Relaxed structures: InGa3Te4

The amount of Cl in strained InGa3Te4 was varied, by putting it in place of one Te atom (site 4 of 4) in cells of 32 and 8 atoms. In each cell the atoms and the lattice normal to the strained plane relaxed.

InGa3Te4 (P3m1), under +2% of biaxial strain in the (0001) plane, relaxed in PBE+D3(BJ) (GPAW):
{"group": "P3m1", "cell": {"a": 4.216, "c": 16.496}, "sites": [["Ga", "1a", 0, 0, 0.9156], ["Ga", "1c", "2/3", "1/3", 0.4273], ["Ga", "1c", "2/3", "1/3", 0.5762], ["In", "1a", 0, 0, 0.0741], ["Te", "1b", "1/3", "2/3", 0.3539], ["Te", "1b", "1/3", "2/3", 0.6497], ["Te", "1c", "2/3", "1/3", 0.1613], ["Te", "1c", "2/3", "1/3", 0.8419]]}

Cl substituting for Te (site 4 of 4) in InGa3Te4 (P3m1), under +2% of biaxial strain in the (0001) plane, 6.25% Cl, spin-polarized, relaxed in PBE+D3(BJ) (GPAW):
{"group": "P3m1", "cell": {"a": 8.433, "c": 16.424}, "sites": [["Cl", "1a", 0, 0, 0.3791], ["Ga", "1b", "1/3", "2/3", 0.9176], ["Ga", "1c", "2/3", "1/3", 0.4238], ["Ga", "1c", "2/3", "1/3", 0.5738], ["Ga", "3d", 0.1654, 0.3307, 0.5781], ["Ga", "3d", 0.1744, 0.3489, 0.427], ["Ga", "3d", 0.3338, 0.1669, 0.9138], ["In", "1b", "1/3", "2/3", 0.0777], ["In", "3d", 0.3336, 0.1668, 0.0729], ["Te", "1a", 0, 0, 0.6521], ["Te", "1c", "2/3", "1/3", 0.1612], ["Te", "1c", "2/3", "1/3", 0.8391], ["Te", "3d", 0.1645, 0.329, 0.1626], ["Te", "3d", 0.1679, 0.3357, 0.8409], ["Te", "3d", 0.501, 0.002, 0.3473], ["Te", "3d", 0.5011, 0.0021, 0.6491]]}

Cl substituting for Te (site 4 of 4) in InGa3Te4 (P3m1), under +2% of biaxial strain in the (0001) plane, 25% Cl, spin-polarized, relaxed in PBE+D3(BJ) (GPAW):
8
Lattice="-2.1081 -3.6514 0 4.2163 0 0 0 0 15.7755" pbc="T T T"
In 0 0 1.348
Te 0 -2.434 2.793
Cl 2.108 -1.217 5.579
Ga 0 -2.434 6.381
Ga 0 -2.434 8.99
Te 2.108 -1.217 10.223
Te 0 -2.434 13.286
Ga 0 0 14.501
